Crystal record: Mg3HgO4 (Cmmm)

Mg3HgO4 was derived from Mg3ZnO4 (Cmmm; itself made from MgO by substitution) by replacing Zn by Hg.

Structure relaxed by PBE in the program VASP. Also run on that structure: the hybrid HSE06@PBE (GPAW). Relaxed separately: the machine-learned potential MACE-MPA-0 and r2SCAN (VASP).

Computing times, on virtual CPUs of a shared server
Method | k-points | One run
PBE (VASP) | 5×5×9 | not given
r2SCAN (VASP) | 5×5×9 | not given
HSE06@PBE (GPAW) | 3×3×5 | 3.1 min on 2 CPUs
MACE-MPA-0 | n/a | under 1 s on 1 CPU
One run is the wall time to compute the 8-atom cell from scratch, at fixed geometry with those k-points, plus any analysis of its bands, orbitals and charges, which differs between methods.

Spin-orbit coupling is left out of the properties listed below, though the crystal holds Hg.

The crystal is orthorhombic (Cmmm). Its primitive cell in POSCAR format:
Mg3HgO4
1.0
3.1823 -4.4513 0
3.1823 4.4513 0
0 0 3.1379
O Mg Hg
4 3 1
Direct
0.7366 0.2634 0
0.2828 0.2828 0.5
0.7172 0.7172 0.5
0.2634 0.7366 0
0.5 0 0.5
0 0.5 0.5
0.5 0.5 0
0 0 0

Mg has 6 O at 2.09 to 2.24 Å; Hg has 6 O at 2.35 to 2.39 Å.

At 0 K, PBE finds no imaginary vibration at the zone centre.

Property | Method and value
Band gap (eV) | PBE gives 0.66, HSE06@PBE gives 2.06, r2SCAN gives 1.21
Formation energy (eV/atom) | PBE gives −1.960, MACE-MPA-0 gives −2.083
Volume per atom (Å³) | PBE gives 11.11, MACE-MPA-0 gives 11.00, r2SCAN gives 10.74
Bulk modulus (GPa) | PBE gives 139, MACE-MPA-0 gives 134
Harmonic-mean electron mass (m_e) | PBE gives 0.214
Shear modulus (GPa) | PBE gives 56, MACE-MPA-0 gives 51
Highest TO phonon at Γ (cm⁻¹) | PBE gives 545, MACE-MPA-0 gives 556

In PBE the gap is indirect; the valence edge is mainly O p and Hg d; the conduction edge is mainly Hg s and O s. In GPAW, PBE gives a band gap of 0.76 eV. Local-orbital PBE+D3(BJ) in the program SIESTA disagrees on the shear modulus, giving 75 GPa.